Trigonal GaSc3N3P from first principles

This crystal was derived from GaAl3N3P (P3m1; itself made from AlN by substitution) by replacing Al by Sc.

Method
VASP relaxed the cell in PBE, with PBE PAW potentials (N, P, Sc_sv, Ga_d), a 520 eV cutoff, Gaussian smearing of 0.1 eV. That geometry also served for the hybrid HSE06 (VASP). A copy was also relaxed with the machine-learned potential MACE-MPA-0.

Computing times, on virtual CPUs of a shared server
Method | k-points | One run
PBE (VASP) | 8×8×2 | not given
r2SCAN (GPAW) | 8×8×2 | 16 min on 4 CPUs
HSE06 (VASP) | 5×5×1 | not given
MACE-MPA-0 | n/a | under 1 s on 1 CPU
One run is the wall time to compute the 8-atom cell from scratch, at fixed geometry with those k-points, plus any analysis of its bands, orbitals and charges, which differs between methods.

The HSE06 k-mesh misses a band edge, which was reached by a step of 0.21 eV along the PBE bands. The formation energy's elemental references include orthorhombic P.

Structure
The crystal is trigonal (P3m1). Its primitive cell in extended XYZ format, in Å:
8
Lattice="3.7322 0 0 -1.8661 3.2322 0 0 0 10.3396" pbc="T T T"
N 1.866 1.077 5.039
N 1.866 1.077 9.486
N 0 2.155 7.269
Sc 0 2.155 5.148
Sc 1.866 1.077 7.402
Sc 0 2.155 9.699
P 0 2.155 2.166
Ga 1.866 1.077 3.008

Stability
At 0 K, PBE finds no imaginary vibration at the zone centre.

Properties
Band gap (eV): PBE gives 1.42, HSE06 gives 2.27
Formation energy (eV/atom): PBE gives −1.360, MACE-MPA-0 gives −1.343
Volume per atom (Å³): PBE gives 15.59, MACE-MPA-0 gives 15.46
Bulk modulus (GPa): PBE gives 111, MACE-MPA-0 gives 97
Harmonic-mean electron mass (m_e): PBE gives 0.798

In PBE the gap is indirect; the valence edge is mainly P p; the conduction edge is mainly Sc d. Local-orbital vdW-DF2 in the program SIESTA disagrees on the harmonic-mean electron mass, giving 1.032 m_e.